Relaxed structures: BaSr7Ti8O24

One point defect at a time was put into BaSr7Ti8O24: O vacancy (site 1 of 2); O vacancy (site 2 of 2); Sr vacancy (site 3 of 3). The perfect cell has 40 atoms. Its lattice was held, and the atoms relaxed.

BaSr7Ti8O24 (Pm-3m), relaxed in r2SCAN (VASP):
{"group": "Pm-3m", "cell": {"a": 7.848}, "sites": [["Ba", "1b", 0.5, 0.5, 0.5], ["O", "12i", 0, 0.2489, 0.2489], ["O", "12j", 0.247, 0.247, 0.5], ["Sr", "1a", 0, 0, 0], ["Sr", "3c", 0, 0.5, 0.5], ["Sr", "3d", 0, 0, 0.5], ["Ti", "8g", 0.2488, 0.2488, 0.2488]]}

BaSr7Ti8O24 (Pm-3m), relaxed in PBEsol (VASP):
{"group": "Pm-3m", "cell": {"a": 7.811}, "sites": [["Ba", "1b", 0.5, 0.5, 0.5], ["O", "12i", 0, 0.2489, 0.2489], ["O", "12j", 0.2471, 0.2471, 0.5], ["Sr", "1a", 0, 0, 0], ["Sr", "3c", 0, 0.5, 0.5], ["Sr", "3d", 0, 0, 0.5], ["Ti", "8g", 0.2489, 0.2489, 0.2489]]}

A neutral O vacancy (site 1 of 2) in BaSr7Ti8O24 (Pm-3m), 40-atom cell, spin-polarized, relaxed in r2SCAN (VASP):
{"group": "Amm2", "cell": {"a": 7.848, "b": 11.099, "c": 11.099}, "sites": [["Ba", "2b", 0.5, 0, 0.4983], ["O", "2a", 0, 0, 0.2536], ["O", "2a", 0, 0, 0.7686], ["O", "2b", 0.5, 0, 0.2439], ["O", "4d", 0, 0.2437, 0.9904], ["O", "4e", 0.5, 0.2491, 0.5091], ["O", "8f", 0.2422, 0.1244, 0.6274], ["O", "8f", 0.2436, 0.1243, 0.1237], ["O", "8f", 0.2505, 0.127, 0.3731], ["O", "8f", 0.2733, 0.1229, 0.8726], ["Sr", "2a", 0, 0, 0.0064], ["Sr", "2a", 0, 0, 0.494], ["Sr", "2b", 0.5, 0, 0.0046], ["Sr", "4d", 0, 0.2452, 0.2487], ["Sr", "4e", 0.5, 0.2435, 0.2495], ["Ti", "4c", 0.239, 0, 0.751], ["Ti", "4c", 0.2487, 0, 0.249], ["Ti", "8f", 0.251, 0.2479, 0.9987]]}

A neutral O vacancy (site 1 of 2) in BaSr7Ti8O24 (Pm-3m), 40-atom cell, spin-polarized, relaxed in PBEsol (VASP):
{"group": "Amm2", "cell": {"a": 7.811, "b": 11.047, "c": 11.047}, "sites": [["Ba", "2b", 0.5, 0, 0.4973], ["O", "2a", 0, 0, 0.2553], ["O", "2a", 0, 0, 0.776], ["O", "2b", 0.5, 0, 0.2425], ["O", "4d", 0, 0.2439, 0.9886], ["O", "4e", 0.5, 0.2476, 0.5123], ["O", "8f", 0.2399, 0.1237, 0.628], ["O", "8f", 0.2419, 0.1243, 0.1237], ["O", "8f", 0.2524, 0.1268, 0.3731], ["O", "8f", 0.2768, 0.1235, 0.8728], ["Sr", "2a", 0, 0, 0.008], ["Sr", "2a", 0, 0, 0.4922], ["Sr", "2b", 0.5, 0, 0.0037], ["Sr", "4d", 0, 0.2445, 0.248], ["Sr", "4e", 0.5, 0.2431, 0.2489], ["Ti", "4c", 0.2366, 0, 0.7495], ["Ti", "4c", 0.249, 0, 0.2488], ["Ti", "8f", 0.2513, 0.2469, 0.9974]]}

A neutral O vacancy (site 2 of 2) in BaSr7Ti8O24 (Pm-3m), 40-atom cell, relaxed in r2SCAN (VASP):
{"group": "Amm2", "cell": {"a": 7.848, "b": 11.099, "c": 11.099}, "sites": [["Ba", "2b", 0.5, 0, 0.4981], ["O", "2a", 0, 0, 0.2472], ["O", "2b", 0.5, 0, 0.2487], ["O", "2b", 0.5, 0, 0.7584], ["O", "4d", 0, 0.2496, 0.5033], ["O", "4e", 0.5, 0.2453, 0.9956], ["O", "8f", 0.2308, 0.1222, 0.873], ["O", "8f", 0.2396, 0.1238, 0.6284], ["O", "8f", 0.246, 0.1266, 0.3733], ["O", "8f", 0.2521, 0.1247, 0.1241], ["Sr", "2a", 0, 0, 0.0071], ["Sr", "2a", 0, 0, 0.4923], ["Sr", "2b", 0.5, 0, 0.0061], ["Sr", "4d", 0, 0.2429, 0.2494], ["Sr", "4e", 0.5, 0.2439, 0.2496], ["Ti", "4c", 0.2498, 0, 0.249], ["Ti", "4c", 0.2593, 0, 0.7519], ["Ti", "8f", 0.2458, 0.2488, 0.9996]]}

A neutral O vacancy (site 2 of 2) in BaSr7Ti8O24 (Pm-3m), 40-atom cell, relaxed in PBEsol (VASP):
{"group": "Amm2", "cell": {"a": 7.811, "b": 11.047, "c": 11.047}, "sites": [["Ba", "2b", 0.5, 0, 0.4982], ["O", "2a", 0, 0, 0.2458], ["O", "2b", 0.5, 0, 0.2501], ["O", "2b", 0.5, 0, 0.7597], ["O", "4d", 0, 0.2495, 0.5048], ["O", "4e", 0.5, 0.2454, 0.9939], ["O", "8f", 0.2291, 0.1223, 0.873], ["O", "8f", 0.2412, 0.1238, 0.6282], ["O", "8f", 0.2449, 0.1265, 0.3734], ["O", "8f", 0.2537, 0.1247, 0.1241], ["Sr", "2a", 0, 0, 0.0068], ["Sr", "2a", 0, 0, 0.4921], ["Sr", "2b", 0.5, 0, 0.0065], ["Sr", "4d", 0, 0.243, 0.2492], ["Sr", "4e", 0.5, 0.2438, 0.2497], ["Ti", "4c", 0.2498, 0, 0.2489], ["Ti", "4c", 0.2591, 0, 0.752], ["Ti", "8f", 0.2459, 0.249, 0.9996]]}

A neutral Sr vacancy (site 3 of 3) in BaSr7Ti8O24 (Pm-3m), 40-atom cell, relaxed in r2SCAN (VASP):
{"group": "Pm-3m", "cell": {"a": 7.848}, "sites": [["Ba", "1b", 0.5, 0.5, 0.5], ["O", "12i", 0, 0.2557, 0.2557], ["O", "12j", 0.2476, 0.2476, 0.5], ["Sr", "3c", 0, 0.5, 0.5], ["Sr", "3d", 0, 0, 0.5], ["Ti", "8g", 0.2456, 0.2456, 0.2456]]}

A neutral Sr vacancy (site 3 of 3) in BaSr7Ti8O24 (Pm-3m), 40-atom cell, relaxed in PBEsol (VASP):
{"group": "Pm-3m", "cell": {"a": 7.811}, "sites": [["Ba", "1b", 0.5, 0.5, 0.5], ["O", "12i", 0, 0.2559, 0.2559], ["O", "12j", 0.2481, 0.2481, 0.5], ["Sr", "3c", 0, 0.5, 0.5], ["Sr", "3d", 0, 0, 0.5], ["Ti", "8g", 0.2459, 0.2459, 0.2459]]}
